Tetragonal Ag2BiGaTe4 from first principles

Ag2BiGaTe4 was built from Ag2InGaSe4 (I-4) by replacing In by Bi, then replacing Se by Te.

The DFT code relaxed the cell in r2SCAN, with the DFT code's soft PAW datasets, plane waves to 500 eV, Gaussian smearing of 0.02 eV. A copy was also relaxed with the hybrid HSE06, PBEsol and the machine-learned potential MACE-MPA-0.

Computing times, on virtual CPUs of a shared AMD EPYC server
Method | k-points | One run
r2SCAN | 5×5×5 | 83 s on 1 CPU
PBEsol | 5×5×5 | 50 s on 1 CPU
r2SCAN+D3(BJ) | 5×5×5 | 57 s on 1 CPU
RS-DDH+SOC | 3×3×3 | 2.6 min on 6 CPUs
HSE06 | 3×3×3 | 67 s on 2 CPUs
MACE-MPA-0 | n/a | under 1 s on 1 CPU
One run is the wall time to compute the 8-atom cell from scratch, at fixed geometry with those k-points, plus any analysis of its bands, orbitals and charges, which differs between methods. One run of RS-DDH+SOC leaves out the run for its permittivity. Semilocal runs correct the energies, forces and stresses of HSE06 for a coarse k-mesh, and a single run's time leaves them out.

Spin-orbit coupling is left out of the properties listed below, though the crystal holds Bi and Te. The HSE06 k-mesh is coarse, which can put its gap about 0.05 eV off.

Band gap (eV): r2SCAN gives 0.85, HSE06 gives 1.19, PBEsol gives 0.55
Formation energy (eV/atom): r2SCAN gives −0.193, HSE06 gives −0.243, PBEsol gives −0.092, MACE-MPA-0 gives −0.191
Volume per atom (Å³): r2SCAN gives 34.48, HSE06 gives 34.66, PBEsol gives 33.29, MACE-MPA-0 gives 35.94
Harmonic-mean electron mass (m_e): r2SCAN gives 0.347, HSE06 gives 0.363, PBEsol gives 0.284
Harmonic-mean hole mass (m_e): r2SCAN gives 0.49, HSE06 gives 0.50, PBEsol gives 0.46
Long-wavelength refractive index: r2SCAN gives 3.26

In r2SCAN the gap is indirect; the valence edge is mainly Te p; the conduction edge is mainly Te p and Ga s.

At 0 K, r2SCAN finds a vibration that is very soft or unstable.

The crystal is tetragonal (I-4). Its primitive cell in POSCAR format:
Ag2BiGaTe4
1.0
-3.2595 3.2595 6.4905
3.2595 -3.2595 6.4905
3.2595 3.2595 -6.4905
Ga Te Ag Bi
1 4 2 1
Direct
0.75 0.25 0.5
0.3815 0.9158 0.023
0.0842 0.1073 0.4657
0.8927 0.3584 0.977
0.6416 0.6185 0.5343
0 0 0
0.25 0.75 0.5
0.5 0.5 0

Ga has 4 Te at 2.65 Å; Ag has 4 Te at 2.79 to 2.83 Å; Bi has 4 Te at 3.04 Å.